Relaxed structures: Cl

The crystal structure of Cl was changed from P21/c to C2/m or Cmce. The composition was held, and the atoms and the lattice relaxed within each structure's symmetry.

Cl (P21/c), relaxed in r2SCAN+D3(BJ) (VASP) (doubtful):
{"group": "P2_1/c", "cell": {"a": 3.862, "b": 3.98, "c": 7.824, "beta": 116.55}, "sites": [["Cl", "4e", 0.207, 0.6243, 0.609]]}

Cl (P21/c), relaxed in HSE06+D3 (VASP) (doubtful: it relaxed to a cell whose proportions differ from the given one's by over 8%):
{"group": "P2_1/c", "cell": {"a": 4.206, "b": 4.488, "c": 7.909, "beta": 119.15}, "sites": [["Cl", "4e", 0.194, 0.6185, 0.604]]}

Cl (C2/m), unstable to distortion according to a learned potential, relaxed in r2SCAN+D3(BJ) (VASP) (doubtful):
{"group": "C2/m", "cell": {"a": 6.592, "b": 3.79, "c": 9.096, "beta": 108.97}, "sites": [["Cl", "4i", 0.0146, 0.5, 0.3947], ["Cl", "4i", 0.1099, 0, 0.1057]]}

Cl (C2/m), unstable to distortion according to a learned potential, relaxed in rev-vdW-DF2 (VASP):
{"group": "C2/m", "cell": {"a": 6.692, "b": 3.76, "c": 8.994, "beta": 109.92}, "sites": [["Cl", "4i", 0.0157, 0.5, 0.3923], ["Cl", "4i", 0.1158, 0, 0.1081]]}

Cl (C2/m), unstable to distortion according to a learned potential, relaxed in HSE06+D3 (VASP):
{"group": "C2/m", "cell": {"a": 7.224, "b": 4.055, "c": 9.509, "beta": 110.27}, "sites": [["Cl", "4i", 0.0097, 0.5, 0.3994], ["Cl", "4i", 0.101, 0, 0.1011]]}
